Relaxed structures: Nb5Ru6Pt

In Nb5Ru6Pt, one Nb atom in 10 (site 3 of 3) was replaced by Zr or Ta. All runs used one cell of 24 atoms, in which the atoms and the lattice relaxed.

Nb5Ru6Pt (C2/m), relaxed in r2SCAN (our DFT code):
{"group": "C2/m", "cell": {"a": 8.056, "b": 12.77, "c": 4.296, "beta": 122.19}, "sites": [["Nb", "2a", 0, 0, 0], ["Nb", "4g", 0, 0.3583, 0], ["Nb", "4h", 0, 0.1814, 0.5], ["Pt", "2d", 0, 0.5, 0.5], ["Ru", "4i", 0.2182, 0, 0.7181], ["Ru", "8j", 0.2296, 0.1698, 0.2295]]}

Nb5Ru6Pt (C2/m), relaxed in PBEsol (our DFT code):
{"group": "C2/m", "cell": {"a": 8.027, "b": 12.661, "c": 4.258, "beta": 121.99}, "sites": [["Nb", "2a", 0, 0, 0], ["Nb", "4g", 0, 0.3576, 0], ["Nb", "4h", 0, 0.1816, 0.5], ["Pt", "2d", 0, 0.5, 0.5], ["Ru", "4i", 0.219, 0, 0.719], ["Ru", "8j", 0.231, 0.1691, 0.231]]}

Nb5Ru6Pt (C2/m), relaxed in vdW-DF2 (VASP):
{"group": "C2/m", "cell": {"a": 8.293, "b": 13.099, "c": 4.41, "beta": 122.09}, "sites": [["Nb", "2a", 0, 0, 0], ["Nb", "4g", 0, 0.358, 0], ["Nb", "4h", 0, 0.1817, 0.5], ["Pt", "2d", 0, 0.5, 0.5], ["Ru", "4i", 0.2174, 0, 0.7175], ["Ru", "8j", 0.2288, 0.1704, 0.2288]]}

Nb5Ru6Pt (C2/m), relaxed in HSE06 (our DFT code):
{"group": "C2/m", "cell": {"a": 7.998, "b": 12.74, "c": 4.284, "beta": 122.36}, "sites": [["Nb", "2a", 0, 0, 0], ["Nb", "4g", 0, 0.3585, 0], ["Nb", "4h", 0, 0.1806, 0.5], ["Pt", "2d", 0, 0.5, 0.5], ["Ru", "4i", 0.2176, 0, 0.7174], ["Ru", "8j", 0.2283, 0.1702, 0.2282]]}

Zr substituting for Nb (site 3 of 3) in Nb5Ru6Pt (C2/m), 1 in 10, relaxed in r2SCAN (our DFT code):
24
Lattice="-2.1593 -3.3944 6.4293 2.1593 3.3944 6.4293 -4.3151 6.7866 0" pbc="T T T"
Nb -2.172 3.395 1.823
Ru 0.039 1.646 2.172
Ru -4.266 5.189 2.184
Nb -4.316 3.393 4.114
Nb 0.001 3.394 4.139
Ru -2.162 1.862 4.279
Ru -2.154 4.935 4.253
Nb -4.29 6.785 4.605
Nb -2.147 -3.371 6.444
Pt -2.158 -0.001 6.37
Ru -4.331 1.908 6.429
Ru 0.016 1.895 6.405
Nb -2.17 3.37 6.444
Ru -4.301 4.878 6.429
Ru -0.014 4.893 6.405
Pt -2.157 6.787 6.401
Nb -4.301 6.785 8.253
Ru -2.197 1.747 8.601
Ru -2.207 4.991 8.614
Zr 0.001 3.394 8.746
Nb -4.316 3.393 8.771
Ru 0.004 1.532 10.708
Ru -4.319 5.245 10.682
Nb -2.183 3.394 11.034

Zr substituting for Nb (site 3 of 3) in Nb5Ru6Pt (C2/m), 1 in 10, relaxed in PBEsol (our DFT code):
24
Lattice="-2.1405 -3.387 6.3724 2.1405 3.387 6.3724 -4.2798 6.7731 0" pbc="T T T"
Nb -2.144 3.386 1.811
Ru 0.039 1.632 2.151
Ru -4.236 5.166 2.154
Nb -4.28 3.386 4.072
Nb 0 3.387 4.092
Ru -2.142 1.851 4.246
Ru -2.139 4.93 4.221
Nb -4.255 6.769 4.557
Pt -2.14 0 6.326
Ru 0.014 1.889 6.349
Ru -0.013 4.885 6.349
Pt -2.14 6.773 6.345
Nb -2.129 -3.364 6.387
Ru -4.295 1.901 6.372
Nb -2.152 3.364 6.387
Ru -4.265 4.872 6.372
Nb -4.275 6.774 8.183
Ru -2.179 1.755 8.523
Ru -2.183 4.994 8.527
Nb -4.28 3.386 8.699
Zr 0 3.387 8.674
Ru 0.002 1.535 10.619
Ru -4.281 5.23 10.594
Nb -2.165 3.39 10.929

Zr substituting for Nb (site 3 of 3) in Nb5Ru6Pt (C2/m), 1 in 10, relaxed in vdW-DF2 (VASP):
24
Lattice="-2.216 -3.4975 6.5934 2.216 3.4975 6.5934 -4.4313 6.9945 0" pbc="T T T"
Nb -2.224 3.499 1.874
Ru 0.041 1.679 2.235
Ru -4.377 5.356 2.25
Nb -4.431 3.497 4.21
Nb 0 3.497 4.235
Ru -2.22 1.926 4.378
Ru -2.21 5.085 4.354
Nb -4.405 6.991 4.72
Pt -2.216 0 6.536
Nb -2.203 -3.474 6.604
Ru -4.449 1.974 6.596
Ru 0.017 1.958 6.568
Nb -2.229 3.474 6.604
Ru -4.414 5.021 6.596
Ru -0.016 5.037 6.568
Pt -2.215 6.995 6.573
Nb -4.423 6.993 8.468
Ru -2.257 1.818 8.828
Ru -2.27 5.136 8.843
Nb -4.431 3.497 9
Zr 0 3.497 8.97
Ru -4.437 5.407 10.947
Ru 0.004 1.571 10.971
Nb -2.242 3.501 11.314

Zr substituting for Nb (site 3 of 3) in Nb5Ru6Pt (C2/m), 1 in 10, relaxed in HSE06 (our DFT code):
24
Lattice="-2.1581 -3.3583 6.417 2.1581 3.3583 6.417 -4.3087 6.7119 0" pbc="T T T"
Nb -2.205 3.362 1.823
Ru 0.029 1.665 2.161
Ru -4.246 5.173 2.202
Nb -4.311 3.355 4.111
Nb 0.002 3.357 4.143
Ru -2.139 4.864 4.241
Ru -2.164 1.852 4.269
Nb -4.28 6.717 4.596
Pt -2.156 -0.001 6.299
Ru -4.317 1.892 6.422
Ru 0.01 1.877 6.394
Nb -2.166 3.343 6.436
Nb -6.455 3.366 6.436
Ru -4.304 4.818 6.422
Ru -0.006 4.837 6.394
Pt -2.152 6.713 6.384
Nb -4.258 6.706 8.24
Ru -2.184 1.691 8.578
Ru -2.217 4.895 8.619
Zr 0.002 3.357 8.725
Nb -4.311 3.355 8.756
Ru 0.009 1.504 10.686
Ru -4.325 5.204 10.658
Nb -2.183 3.351 11.013

Ta substituting for Nb (site 3 of 3) in Nb5Ru6Pt (C2/m), 1 in 10, relaxed in r2SCAN (our DFT code):
24
Lattice="-2.1485 -3.4077 6.3882 2.1485 3.4077 6.3882 -4.2934 6.8131 0" pbc="T T T"
Nb -2.15 3.405 1.812
Ru -0.003 1.567 2.168
Ru -4.297 5.252 2.172
Nb -4.294 3.406 4.073
Nb 0.001 3.407 4.075
Ru -2.147 1.834 4.224
Ru -2.146 4.966 4.216
Nb 0 0 4.572
Pt -2.148 -0.001 6.391
Ru -4.293 1.918 6.387
Ru -0.001 1.919 6.393
Nb -2.148 3.411 6.389
Ru -4.295 4.894 6.387
Ru 0.002 4.895 6.393
Pt -2.146 6.814 6.384
Nb -2.144 10.216 6.389
Nb -4.29 6.814 8.2
Ru -2.143 1.84 8.557
Ru -2.143 4.968 8.56
Nb -4.294 3.406 8.704
Ta 0.001 3.407 8.693
Ru 0 1.572 10.612
Ru -4.294 5.254 10.604
Nb -2.147 3.406 10.96

Ta substituting for Nb (site 3 of 3) in Nb5Ru6Pt (C2/m), 1 in 10, relaxed in PBEsol (our DFT code):
24
Lattice="-2.1308 -3.4019 6.3346 2.1308 3.4019 6.3346 -4.2575 6.8013 0" pbc="T T T"
Nb -2.129 3.4 1.805
Ru -0.001 1.569 2.144
Ru -4.26 5.234 2.145
Nb -4.259 3.4 4.033
Nb 0.001 3.401 4.036
Ru -2.13 1.822 4.195
Ru -2.129 4.968 4.189
Nb -4.255 6.802 4.528
Pt -2.13 -0.001 6.34
Ru -4.258 1.91 6.334
Ru 0 1.912 6.339
Nb -2.13 3.403 6.333
Ru -4.259 4.89 6.334
Ru 0.002 4.891 6.339
Pt -2.128 6.802 6.334
Nb 0.001 0 8.14
Ru -2.127 1.832 8.478
Ru -2.126 4.968 8.479
Nb -4.259 3.4 8.634
Ta 0.001 3.401 8.623
Ru 0.001 1.579 10.529
Ru -4.258 5.234 10.524
Nb -2.132 3.4 10.863
Nb -4.256 6.799 12.667

Ta substituting for Nb (site 3 of 3) in Nb5Ru6Pt (C2/m), 1 in 10, relaxed in vdW-DF2 (VASP):
24
Lattice="-2.2063 -3.512 6.5522 2.2063 3.512 6.5522 -4.4082 7.0212 0" pbc="T T T"
Nb -2.205 3.511 1.862
Ru -0.003 1.606 2.234
Ru -4.412 5.416 2.236
Nb -4.409 3.51 4.173
Nb 0.001 3.511 4.173
Ru -2.205 1.899 4.324
Ru -2.204 5.114 4.315
Nb -0.001 0 4.687
Pt -2.203 7.022 6.548
Pt -2.205 -0.001 6.554
Ru -4.409 1.983 6.552
Ru -0.001 1.984 6.558
Nb -2.205 3.516 6.552
Ru -4.41 5.037 6.552
Ru 0.003 5.039 6.558
Nb -2.201 10.527 6.552
Nb -4.407 7.021 8.414
Ru -2.201 1.904 8.786
Ru -2.201 5.116 8.788
Nb -4.409 3.51 8.932
Ta 0.001 3.511 8.922
Ru 0.001 1.612 10.876
Ru -4.408 5.418 10.868
Nb -2.203 3.51 11.239

Ta substituting for Nb (site 3 of 3) in Nb5Ru6Pt (C2/m), 1 in 10, relaxed in HSE06 (our DFT code) (doubtful: the cells may differ in a second way, such as a distortion that only some of them made, so their differences needn't come from the stated change):
24
Lattice="-2.1449 -3.359 6.3886 2.1449 3.359 6.3886 -4.3039 6.727 0" pbc="T T T"
Nb -2.189 3.356 1.807
Ru -0.003 1.586 2.162
Ru -4.306 5.23 2.195
Nb -4.3 3.366 4.077
Nb -0.004 3.361 4.107
Ru -2.148 1.784 4.228
Ru -2.147 4.858 4.196
Nb -4.275 6.732 4.577
Pt -2.148 0.002 6.385
Ru -4.301 1.903 6.39
Ru -0.002 1.899 6.388
Nb -6.437 3.367 6.391
Nb -2.164 3.365 6.391
Ru -4.3 4.829 6.39
Ru -0.005 4.823 6.388
Pt -2.156 6.725 6.381
Nb -4.267 6.735 8.196
Ru -2.149 1.777 8.55
Ru -2.15 4.861 8.584
Nb -4.3 3.366 8.707
Ta -0.004 3.361 8.667
Ru -0.004 1.58 10.617
Ru -4.309 5.233 10.585
Nb -2.181 3.359 10.966
